Relaxed structures: AlGeTaO6

A uniaxial stress strained AlGeTaO6 along [001]. Positive strain is tensile. The atoms and the rest of the lattice relaxed, so that the only stress is the imposed one.

AlGeTaO6 (P42nm), relaxed in HSE06 (VASP):
{"group": "P4_2nm", "cell": {"a": 4.516, "c": 8.769}, "sites": [["Al", "2a", 0, 0, 0.998], ["Ge", "2a", 0, 0, 0.3289], ["O", "4c", 0.1883, 0.1883, 0.1645], ["O", "4c", 0.1979, 0.1979, 0.4905], ["O", "4c", 0.201, 0.201, 0.8332], ["Ta", "2a", 0, 0, 0.665]]}

AlGeTaO6 (P42nm), +1% uniaxial strain along [001], relaxed in HSE06 (VASP):
{"group": "P4_2nm", "cell": {"a": 4.503, "c": 8.856}, "sites": [["Al", "2a", 0, 0, 0.9979], ["Ge", "2a", 0, 0, 0.3292], ["O", "4c", 0.1882, 0.1882, 0.1647], ["O", "4c", 0.1978, 0.1978, 0.4907], ["O", "4c", 0.2009, 0.2009, 0.8328], ["Ta", "2a", 0, 0, 0.6648]]}

AlGeTaO6 (P42nm), +1% uniaxial strain along [001], relaxed in PBEsol (VASP):
{"group": "P4_2nm", "cell": {"a": 4.515, "c": 8.888}, "sites": [["Al", "2a", 0, 0, 0.9979], ["Ge", "2a", 0, 0, 0.3291], ["O", "4c", 0.1884, 0.1884, 0.1641], ["O", "4c", 0.1985, 0.1985, 0.4912], ["O", "4c", 0.2005, 0.2005, 0.833], ["Ta", "2a", 0, 0, 0.6647]]}

AlGeTaO6 (P42nm), +1% uniaxial strain along [001], relaxed in r2SCAN (VASP):
{"group": "P4_2nm", "cell": {"a": 4.508, "c": 8.88}, "sites": [["Al", "2a", 0, 0, 0.9978], ["Ge", "2a", 0, 0, 0.3292], ["O", "4c", 0.188, 0.188, 0.1641], ["O", "4c", 0.1987, 0.1987, 0.4907], ["O", "4c", 0.2007, 0.2007, 0.8335], ["Ta", "2a", 0, 0, 0.6646]]}

AlGeTaO6 (P42nm), +2% uniaxial strain along [001], relaxed in HSE06 (VASP):
{"group": "P4_2nm", "cell": {"a": 4.489, "c": 8.944}, "sites": [["Al", "2a", 0, 0, 0.9977], ["Ge", "2a", 0, 0, 0.3294], ["O", "4c", 0.188, 0.188, 0.1649], ["O", "4c", 0.1976, 0.1976, 0.491], ["O", "4c", 0.2007, 0.2007, 0.8325], ["Ta", "2a", 0, 0, 0.6645]]}

AlGeTaO6 (P42nm), +2% uniaxial strain along [001], relaxed in PBEsol (VASP):
{"group": "P4_2nm", "cell": {"a": 4.502, "c": 8.976}, "sites": [["Al", "2a", 0, 0, 0.9978], ["Ge", "2a", 0, 0, 0.3292], ["O", "4c", 0.1882, 0.1882, 0.1643], ["O", "4c", 0.1983, 0.1983, 0.4914], ["O", "4c", 0.2002, 0.2002, 0.8327], ["Ta", "2a", 0, 0, 0.6645]]}

AlGeTaO6 (P42nm), +2% uniaxial strain along [001], relaxed in r2SCAN (VASP):
{"group": "P4_2nm", "cell": {"a": 4.495, "c": 8.968}, "sites": [["Al", "2a", 0, 0, 0.9976], ["Ge", "2a", 0, 0, 0.3294], ["O", "4c", 0.1878, 0.1878, 0.1643], ["O", "4c", 0.1986, 0.1986, 0.491], ["O", "4c", 0.2005, 0.2005, 0.8331], ["Ta", "2a", 0, 0, 0.6644]]}

AlGeTaO6 (P42nm), +3% uniaxial strain along [001], relaxed in HSE06 (VASP):
{"group": "P4_2nm", "cell": {"a": 4.476, "c": 9.032}, "sites": [["Al", "2a", 0, 0, 0.9975], ["Ge", "2a", 0, 0, 0.3296], ["O", "4c", 0.188, 0.188, 0.1651], ["O", "4c", 0.1975, 0.1975, 0.4912], ["O", "4c", 0.2006, 0.2006, 0.8321], ["Ta", "2a", 0, 0, 0.6642]]}

AlGeTaO6 (P42nm), +3% uniaxial strain along [001], relaxed in PBEsol (VASP):
{"group": "P4_2nm", "cell": {"a": 4.488, "c": 9.064}, "sites": [["Al", "2a", 0, 0, 0.9977], ["Ge", "2a", 0, 0, 0.3294], ["O", "4c", 0.188, 0.188, 0.1645], ["O", "4c", 0.1981, 0.1981, 0.4917], ["O", "4c", 0.2, 0.2, 0.8323], ["Ta", "2a", 0, 0, 0.6642]]}

AlGeTaO6 (P42nm), +3% uniaxial strain along [001], relaxed in r2SCAN (VASP):
{"group": "P4_2nm", "cell": {"a": 4.482, "c": 9.056}, "sites": [["Al", "2a", 0, 0, 0.9975], ["Ge", "2a", 0, 0, 0.3296], ["O", "4c", 0.1877, 0.1877, 0.1645], ["O", "4c", 0.1984, 0.1984, 0.4912], ["O", "4c", 0.2004, 0.2004, 0.8328], ["Ta", "2a", 0, 0, 0.6641]]}

AlGeTaO6 (P42nm), +3% uniaxial strain along [001], other dimensions held, relaxed in HSE06 (VASP):
{"group": "P4_2nm", "cell": {"a": 4.516, "c": 9.032}, "sites": [["Al", "2a", 0, 0, 0.9979], ["Ge", "2a", 0, 0, 0.3294], ["O", "4c", 0.1881, 0.1881, 0.1652], ["O", "4c", 0.1965, 0.1965, 0.4913], ["O", "4c", 0.2002, 0.2002, 0.8317], ["Ta", "2a", 0, 0, 0.6647]]}

AlGeTaO6 (P42nm), +3% uniaxial strain along [001], other dimensions held, relaxed in PBEsol (VASP):
{"group": "P4_2nm", "cell": {"a": 4.529, "c": 9.064}, "sites": [["Al", "2a", 0, 0, 0.998], ["Ge", "2a", 0, 0, 0.3292], ["O", "4c", 0.1883, 0.1883, 0.1645], ["O", "4c", 0.1972, 0.1972, 0.4918], ["O", "4c", 0.1997, 0.1997, 0.8319], ["Ta", "2a", 0, 0, 0.6647]]}

AlGeTaO6 (P42nm), +3% uniaxial strain along [001], other dimensions held, relaxed in r2SCAN (VASP):
{"group": "P4_2nm", "cell": {"a": 4.521, "c": 9.056}, "sites": [["Al", "2a", 0, 0, 0.9978], ["Ge", "2a", 0, 0, 0.3294], ["O", "4c", 0.1879, 0.1879, 0.1646], ["O", "4c", 0.1976, 0.1976, 0.4913], ["O", "4c", 0.2, 0.2, 0.8324], ["Ta", "2a", 0, 0, 0.6645]]}
